Relaxed structures: TiPtS4

In TiPtS4, every S atom was replaced by Se or Te. Each began in the structure of TiPtS4, and the atoms and the lattice relaxed within its symmetry.

TiPtS4 (P2/m), unstable to distortion according to a learned potential, relaxed in r2SCAN+D3(BJ) (VASP):
{"group": "P2/m", "cell": {"a": 5.643, "b": 3.483, "c": 5.831, "beta": 91.4}, "sites": [["Pt", "1a", 0, 0, 0], ["S", "2m", 0.2497, 0, 0.6702], ["S", "2n", 0.2411, 0.5, 0.1621], ["Ti", "1f", 0, 0.5, 0.5]]}

TiPtSe4 (P2/m), unstable to distortion according to a learned potential, relaxed in r2SCAN+D3(BJ) (VASP):
{"group": "P2/m", "cell": {"a": 5.919, "b": 3.64, "c": 6.104, "beta": 91.25}, "sites": [["Pt", "1a", 0, 0, 0], ["Se", "2m", 0.2546, 0, 0.67], ["Se", "2n", 0.245, 0.5, 0.162], ["Ti", "1f", 0, 0.5, 0.5]]}

TiPtSe4 (P2/m), unstable to distortion according to a learned potential, relaxed in rev-vdW-DF2 (VASP):
{"group": "P2/m", "cell": {"a": 5.828, "b": 3.66, "c": 6.092, "beta": 91.49}, "sites": [["Pt", "1a", 0, 0, 0], ["Se", "2m", 0.2628, 0, 0.6682], ["Se", "2n", 0.2528, 0.5, 0.1637], ["Ti", "1f", 0, 0.5, 0.5]]}

TiPtTe4 (P2/m), unstable to distortion according to a learned potential, relaxed in r2SCAN+D3(BJ) (VASP):
{"group": "P2/m", "cell": {"a": 6.049, "b": 3.941, "c": 6.755, "beta": 90.46}, "sites": [["Pt", "1a", 0, 0, 0], ["Te", "2m", 0.2638, 0, 0.6717], ["Te", "2n", 0.2465, 0.5, 0.1603], ["Ti", "1f", 0, 0.5, 0.5]]}

TiPtSe4 (P2/m), held on the lattice of TiPtS4, relaxed in r2SCAN+D3(BJ) (VASP):
{"group": "P2/m", "cell": {"a": 5.642, "b": 3.484, "c": 5.829, "beta": 91.41}, "sites": [["Pt", "1a", 0, 0, 0], ["Se", "2m", 0.2764, 0, 0.667], ["Se", "2n", 0.2677, 0.5, 0.1649], ["Ti", "1f", 0, 0.5, 0.5]]}

TiPtSe4 (P2/m), held on the lattice of TiPtS4, relaxed in rev-vdW-DF2 (VASP):
{"group": "P2/m", "cell": {"a": 5.592, "b": 3.494, "c": 5.806, "beta": 91.67}, "sites": [["Pt", "1a", 0, 0, 0], ["Se", "2m", 0.2846, 0, 0.6641], ["Se", "2n", 0.2754, 0.5, 0.1664], ["Ti", "1f", 0, 0.5, 0.5]]}
